Computed properties of Ca2Ni6SiC (R-3m)

The starting structure is a calculated one from the Alexandria database (agm004926708).

How was it computed?
Structure relaxed by r2SCAN in the program VASP. Also run on that structure: N12 (VASP). Relaxed separately: the machine-learned potential MACE-MPA-0.

Computing times, on virtual CPUs of a shared Intel Xeon server
Method | k-points | One run
r2SCAN (VASP) | 8×8×8 | not given
r2SCAN (GPAW) | 8×8×8 | 7.1 min on 8 CPUs
N12 (VASP) | 8×8×8 | not given
MACE-MPA-0 | n/a | under 1 s on 1 CPU
PBEsol+DMFT (w2dynamics) | 8×8×8 | not given
One run is the wall time to compute the 10-atom cell from scratch, at fixed geometry with those k-points, plus any analysis of its bands, orbitals and charges, which differs between methods. DMFT's k-points and times are for primitive cells, which can have fewer atoms, and one run covers its bands and all the iterations of its loop.

The properties listed below are for a state with no moment on Ni. The formation energy's elemental references include diamond-cubic C. N12 is a nonseparable gradient functional of the Minnesota family, fitted to molecules and solids. The density of states is a broadened average over interpolated bands, and can be 20% or more from the value at the Fermi level itself.

What does the calculation predict?
Property | Method and value
Formation energy (eV/atom) | r2SCAN gives −0.313, MACE-MPA-0 gives −0.302
Volume per atom (Å³) | r2SCAN gives 13.65, MACE-MPA-0 gives 13.92
Bulk modulus (GPa) | MACE-MPA-0 gives 114
Density of states at E_F (states/eV per atom) | r2SCAN gives 0.46, N12 gives 0.53

It has no band gap in r2SCAN, and the states at the Fermi level are mainly Ni d. Dynamical mean-field theory (PBEsol+DMFT in w2dynamics; U = 8.5 eV and J = 0.93 eV on Ni d) describes the paramagnet at 600 K. Such results depend on U and J. The paramagnet is a Fermi liquid. It has a mass enhancement of 1.3 and no large unscreened d moment.

What is known of its stability?
At 0 K, MACE-MPA-0 finds a vibration that is very soft or unstable.

Where are the atoms?
data_Ca2Ni6SiC
_symmetry_space_group_name_H-M 'R-3m'
_symmetry_Int_Tables_number 166
_cell_length_a 5.317
_cell_length_b 5.317
_cell_length_c 16.722
_cell_angle_alpha 90
_cell_angle_beta 90
_cell_angle_gamma 120
loop_
_atom_site_label
_atom_site_fract_x
_atom_site_fract_y
_atom_site_fract_z
C1 0 0 0.5
Si1 0 0 0
Ca1 0 0 0.2836
Ni1 0.1539 0.3078 0.1108